Relaxed structures: Cd6HgS3Te4

One point defect at a time was put into Cd6HgS3Te4: S vacancy (site 3 of 3); S-on-Te antisite (site 3 of 4). The perfect cell has 42 atoms. Its lattice was held, and the atoms relaxed.

A neutral S vacancy (site 3 of 3) in Cd6HgS3Te4 (R3m), 42-atom cell, relaxed in r2SCAN:
41
Lattice="6.6489 -3.8387 0 0 -7.6774 0 0 2.5591 -25.3639" pbc="T T T"
Cd 6.552 -8.833 -25.331
Cd 4.529 -4.994 -25.331
Te 2.216 -3.698 -24.385
Te 4.376 -7.522 -24.145
Te 0.056 0.155 -24.145
Cd 2.216 -3.008 -21.698
Cd 4.264 -7.527 -21.237
Cd 0.169 0.151 -21.237
S 6.599 -6.267 -20.758
S 4.482 -2.428 -20.758
Cd 2.216 -6.762 -19.141
Cd 0.065 -2.698 -18.171
Cd 4.368 -2.698 -18.171
Te 0.178 -5.402 -17.48
Te 4.255 -5.402 -17.48
Te 2.216 -1.271 -17.191
Hg 0.116 -5.37 -14.664
Hg 4.316 -5.37 -14.664
Hg 2.216 -1.37 -14.33
Te 4.551 -7.856 -13.402
Te 2.216 -4.007 -13.379
Te 6.53 -4.018 -13.402
Cd 4.448 -7.725 -10.547
Cd 2.216 -3.905 -10.526
Cd 6.634 -3.886 -10.547
S 2.216 -6.464 -9.825
S 0.01 -2.605 -9.807
S 4.423 -2.605 -9.807
Cd 2.216 -6.406 -7.264
Cd 0.005 -2.559 -7.25
Cd 4.427 -2.559 -7.25
S 0 -5.121 -6.54
S 4.433 -5.121 -6.54
S 2.216 -1.269 -6.521
Cd 6.633 -8.914 -3.993
Cd 4.448 -5.076 -3.993
Cd 2.216 -1.196 -3.971
Te 2.216 -3.774 -2.892
Te 4.446 -7.617 -2.811
Te 6.635 -3.778 -2.811
Cd 2.216 -3.645 -0.084

A neutral S vacancy (site 3 of 3) in Cd6HgS3Te4 (R3m), 42-atom cell, relaxed in PBEsol:
41
Lattice="6.5811 -3.7996 0 0 -7.5992 0 0 2.5331 -25.1421" pbc="T T T"
Cd 6.481 -8.738 -25.109
Cd 4.488 -4.938 -25.109
Te 2.194 -3.656 -24.177
Te 4.329 -7.439 -23.925
Te 0.058 0.16 -23.925
Cd 2.194 -2.96 -21.514
Cd 4.22 -7.444 -21.047
Cd 0.167 0.155 -21.047
S 6.526 -6.195 -20.57
S 4.443 -2.396 -20.57
Cd 2.194 -6.696 -18.993
Cd 0.063 -2.681 -18.014
Cd 4.324 -2.681 -18.014
Te 0.189 -5.365 -17.329
Te 4.199 -5.365 -17.329
Te 2.194 -1.248 -17.048
Hg 0.114 -5.316 -14.535
Hg 4.273 -5.316 -14.535
Hg 2.194 -1.358 -14.226
Te 4.509 -7.783 -13.287
Te 2.194 -3.964 -13.262
Te 6.46 -3.983 -13.287
Cd 4.403 -7.65 -10.453
Cd 6.565 -3.85 -10.453
Cd 2.194 -3.865 -10.431
S 2.194 -6.4 -9.745
S 0.009 -2.581 -9.724
S 4.378 -2.581 -9.724
Cd 2.194 -6.341 -7.2
Cd 0.005 -2.534 -7.182
Cd 4.383 -2.534 -7.182
S 0 -5.069 -6.481
S 4.387 -5.069 -6.481
S 2.194 -1.257 -6.463
Cd 6.567 -8.824 -3.957
Cd 4.402 -5.024 -3.957
Cd 2.194 -1.182 -3.935
Te 2.194 -3.734 -2.86
Te 4.402 -7.539 -2.779
Te 6.566 -3.74 -2.779
Cd 2.194 -3.602 -0.081

A neutral S-on-Te antisite (site 3 of 4) in Cd6HgS3Te4 (R3m), 42-atom cell, relaxed in r2SCAN:
42
Lattice="6.6489 -3.8387 0 0 -7.6774 0 0 2.5591 -25.3639" pbc="T T T"
Te 4.424 -7.673 -24.324
Te 2.225 -3.835 -24.324
Te 0 -0.008 -24.324
Cd 4.42 -7.67 -21.474
Cd 2.229 -3.831 -21.474
Cd 0 -0.014 -21.474
S 2.192 -6.384 -20.772
S 0 -2.586 -20.773
S 4.456 -2.545 -20.772
Cd 2.076 -6.316 -18.212
Cd 0 -2.72 -18.212
Cd 4.572 -2.478 -18.212
S 0 -5.118 -17.303
Te 4.433 -5.118 -17.232
Te 2.216 -1.279 -17.232
Hg 0 -5.118 -14.735
Hg 4.433 -5.118 -14.409
Hg 2.216 -1.279 -14.409
Te 4.494 -7.713 -13.386
Te 2.155 -3.874 -13.386
Te 0 0.072 -13.385
Cd 4.449 -7.688 -10.531
Cd 2.199 -3.849 -10.531
Cd 0 0.019 -10.53
S 2.23 -6.406 -9.837
S 4.419 -2.567 -9.837
S 0 -2.545 -9.837
Cd 2.221 -6.401 -7.275
Cd 0 -2.556 -7.275
Cd 4.428 -2.562 -7.275
S 0 -5.12 -6.597
S 4.434 -5.118 -6.585
S 2.215 -1.28 -6.585
Cd 0 -5.125 -4.045
Cd 4.438 -5.116 -4.033
Cd 2.211 -1.277 -4.033
Te 4.435 -7.679 -2.921
Te 2.214 -3.84 -2.921
Te 0 0.002 -2.9
Cd 4.434 -7.678 -0.093
Cd 2.215 -3.839 -0.093
Cd 0 0.001 -0.062

A neutral S-on-Te antisite (site 3 of 4) in Cd6HgS3Te4 (R3m), 42-atom cell, relaxed in PBEsol:
42
Lattice="6.5811 -3.7996 0 0 -7.5992 0 0 2.5331 -25.1421" pbc="T T T"
Te 4.378 -7.595 -24.113
Te 2.203 -3.795 -24.113
Te 0 -0.009 -24.113
Cd 4.375 -7.591 -21.29
Cd 2.206 -3.791 -21.29
Cd 0 -0.013 -21.29
S 2.172 -6.319 -20.595
S 0 -2.557 -20.596
S 4.409 -2.519 -20.595
Cd 2.057 -6.253 -18.063
Cd 0 -2.689 -18.064
Cd 4.524 -2.453 -18.063
S 0 -5.065 -17.156
Te 4.387 -5.065 -17.076
Te 2.194 -1.265 -17.076
Hg 0 -5.066 -14.627
Hg 4.387 -5.065 -14.284
Hg 2.194 -1.266 -14.284
Te 4.456 -7.638 -13.262
Te 2.125 -3.838 -13.262
Te 0 0.08 -13.262
Cd 4.404 -7.609 -10.423
Cd 2.177 -3.809 -10.423
Cd 0 0.018 -10.422
S 2.207 -6.341 -9.751
S 0 -2.518 -9.751
S 4.374 -2.541 -9.751
Cd 2.199 -6.336 -7.204
Cd 0 -2.531 -7.204
Cd 4.382 -2.536 -7.204
S 0 -5.069 -6.539
S 4.389 -5.067 -6.526
S 2.192 -1.267 -6.526
Cd 0 -5.074 -4.012
Cd 4.393 -5.064 -4
Cd 2.188 -1.264 -4
Te 4.39 -7.602 -2.893
Te 2.191 -3.802 -2.893
Te 0 0.002 -2.87
Cd 4.388 -7.6 -0.098
Cd 2.193 -3.8 -0.098
Cd 0 0.001 -0.065
